Crystal record: Co6CuAu (P2/m)

Co6CuAu was built from Ni3Cu (C2/m) by making a 1 + 1 superlattice of Cu and Au (010) planes ({110} on the underlying cubic axes), then replacing Ni by Co.

Method
We optimised the atoms and lattice with plane-wave r2SCAN in VASP, keeping the symmetry. We then ran PBEsol+SOC (VASP) on the result. For comparison we relaxed it with PBEsol (VASP) and the machine-learned potential PET-OMat-S.

Computing times, on virtual CPUs of a shared Intel Xeon server
Method | k-points | One run
r2SCAN (VASP) | 14×9×5 | not given
PBEsol (VASP) | 14×9×5 | not given
PBEsol+SOC (VASP) | 14×9×5 | not given
PET-OMat-S | n/a | under 1 s on 1 CPU
PBEsol+DMFT (w2dynamics) | 14×8×4 | 18 min on 16 CPUs
One run is the wall time to compute the 8-atom cell from scratch, at fixed geometry with those k-points, plus any analysis of its bands, orbitals and charges, which differs between methods. DMFT's k-points and times are for primitive cells, which can have fewer atoms, and one run covers its bands and all the iterations of its loop.

r2SCAN tends to overstate a metal's moments. The density of states is a broadened average over interpolated bands, and can be 20% or more from the value at the Fermi level itself. The spins were started parallel, and another order may lie lower.

Structure
{"space_group": "P2/m (No. 10)", "abc_angstrom": [4.389, 2.616, 8.504], "angles": [90, 102.65, 90], "sites": [["Co", "1a", 0, 0, 0], ["Co", "1f", 0, 0.5, 0.5], ["Co", "2m", 0.2357, 0, 0.751], ["Co", "2n", 0.2247, 0.5, 0.2345], ["Au", "1g", 0.5, 0, 0.5], ["Cu", "1e", 0.5, 0.5, 0]]}

Stability
At 0 K, PET-OMat-S finds no imaginary vibration in a supercell of 64 atoms. In r2SCAN it is unstable against its elements.

Properties
Property | r2SCAN | PBEsol | PBEsol+SOC | PET-OMat-S
Formation energy (eV/atom) | 0.158 | 0.176 | n/a | 0.168
Spin moment per atom (μB) | 1.39 | 1.23 | 1.25 | n/a
Volume per atom (Å³) | 11.91 | 11.46 | n/a | 12.00
Bulk modulus (GPa) | n/a | n/a | n/a | 176
Density of states at E_F (states/eV per atom) | 0.75 | 1.05 | 1.08 | n/a

It has no band gap in r2SCAN, and the states at the Fermi level are mainly Co d. Dynamical mean-field theory (PBEsol+DMFT in w2dynamics; U = 7.3 eV and J = 0.88 eV on Co d) describes the paramagnet at 600 K. Such results depend on U and J. The paramagnet is a metal whose quasiparticles are damped, so its mass enhancement is rough. It has a mass enhancement of 3.1 and unscreened d moments of up to 1.2 μB.